Relaxed structures: HgCr2S4

In HgCr2S4, every Hg atom was replaced by Mn or Cd. Each began in the structure of HgCr2S4, and the atoms and the lattice relaxed within its symmetry.

HgCr2S4 (Fd-3m), spin-polarized, relaxed in PBE (GPAW):
{"group": "Fd-3m", "origin": 2, "cell": {"a": 10.337}, "sites": [["Cr", "16c", 0, 0, 0], ["Hg", "8b", 0.125, 0.125, 0.625], ["S", "32e", 0.017, 0.017, 0.233]]}

MnCr2S4 (Fd-3m), spin-polarized, not the ground state, relaxed in PBE (GPAW):
{"group": "Fd-3m", "origin": 2, "cell": {"a": 10.12}, "sites": [["Cr", "16c", 0, 0, 0], ["Mn", "8b", 0.125, 0.125, 0.625], ["S", "32e", 0.0109, 0.0109, 0.2391]]}

MnCr2S4 (Fd-3m), held on the lattice of HgCr2S4, spin-polarized, relaxed in PBE (GPAW):
{"group": "Fd-3m", "origin": 2, "cell": {"a": 10.337}, "sites": [["Cr", "16c", 0, 0, 0], ["Mn", "8b", 0.125, 0.125, 0.625], ["S", "32e", 0.0118, 0.0118, 0.2382]]}
